Relaxed structures: Hf2ZrCN2

One point defect at a time was put into strained Hf2ZrCN2: Zr vacancy; Hf vacancy (site 2 of 2). The perfect cell has 30 atoms. Its lattice was held, and the atoms relaxed.

Hf2ZrCN2 (Imm2), under -1% of biaxial strain in the (001) plane (on the ordered crystal's own axes), relaxed in LDA (VASP):
{"group": "Imm2", "cell": {"a": 3.17, "b": 4.474, "c": 9.681}, "sites": [["C", "2b", 0, 0.5, 0.0032], ["Hf", "2a", 0, 0, 0.0001], ["Hf", "2a", 0, 0, 0.6649], ["N", "2b", 0, 0.5, 0.3346], ["N", "2b", 0, 0.5, 0.6621], ["Zr", "2a", 0, 0, 0.3352]]}

A neutral Zr vacancy in Hf2ZrCN2 (Imm2), under -1% of biaxial strain in the (001) plane (on the ordered crystal's own axes), 30-atom cell, relaxed in LDA (VASP):
29
Lattice="-4.7552 -2.2372 4.8404 4.7552 2.2372 4.8404 -6.3403 4.4744 0" pbc="T T T"
C -3.17 2.237 0.02
Hf 0 0 0.062
N -1.645 0.006 1.506
N -4.696 4.469 1.506
Hf -1.581 2.192 1.623
Hf -4.76 2.282 1.623
Zr -3.121 -0.004 3.248
N -6.317 2.149 3.231
N -3.17 2.237 3.241
N -0.024 2.325 3.231
Zr -3.219 4.479 3.248
Hf -1.577 2.206 4.818
Hf 1.519 2.19 4.799
Hf -7.859 2.284 4.799
Hf -4.763 2.269 4.818
C -4.752 -0.006 4.871
C -1.634 0.005 4.92
C -4.707 4.47 4.92
C -1.589 4.48 4.871
Hf 0 0 6.401
N -6.338 2.239 6.404
N -3.17 2.237 6.424
N -0.002 2.235 6.404
Hf -3.224 -0.062 6.486
Hf -3.116 4.537 6.486
N -1.605 -0.018 8.086
Zr -1.587 2.192 8.076
Zr -4.754 2.283 8.076
N -4.736 4.492 8.086

A neutral Hf vacancy (site 2 of 2) in Hf2ZrCN2 (Imm2), under -1% of biaxial strain in the (001) plane (on the ordered crystal's own axes), 30-atom cell, relaxed in LDA (VASP):
29
Lattice="-4.7552 -2.2372 4.8404 4.7552 2.2372 4.8404 -6.3403 4.4744 0" pbc="T T T"
C -3.176 2.247 0.02
N -1.61 0.124 1.578
Hf -4.804 2.243 1.595
Hf -1.587 2.287 1.602
N -4.772 4.454 1.569
Zr -3.171 -0.042 3.214
N 0 2.237 3.228
Zr -6.399 4.418 3.194
N -6.261 2.233 3.323
N -3.163 2.238 3.251
Zr -3.17 4.474 3.282
Hf -7.925 2.237 4.782
C -4.809 4.481 4.801
C -1.532 4.468 4.801
C -4.755 0 4.872
C -1.579 -0.01 4.861
Hf 1.595 2.211 4.87
Hf -4.689 2.281 4.883
Hf -1.595 2.263 4.87
Hf -1.651 6.667 4.883
Hf -3.168 -0.05 6.442
N -3.145 2.113 6.419
N 0 2.237 6.407
N -6.324 2.257 6.41
Hf -6.291 4.469 6.435
Zr -4.697 2.294 8.035
N -1.592 -0.001 8.091
Zr -1.584 2.279 8.054
N -4.834 4.479 8.163
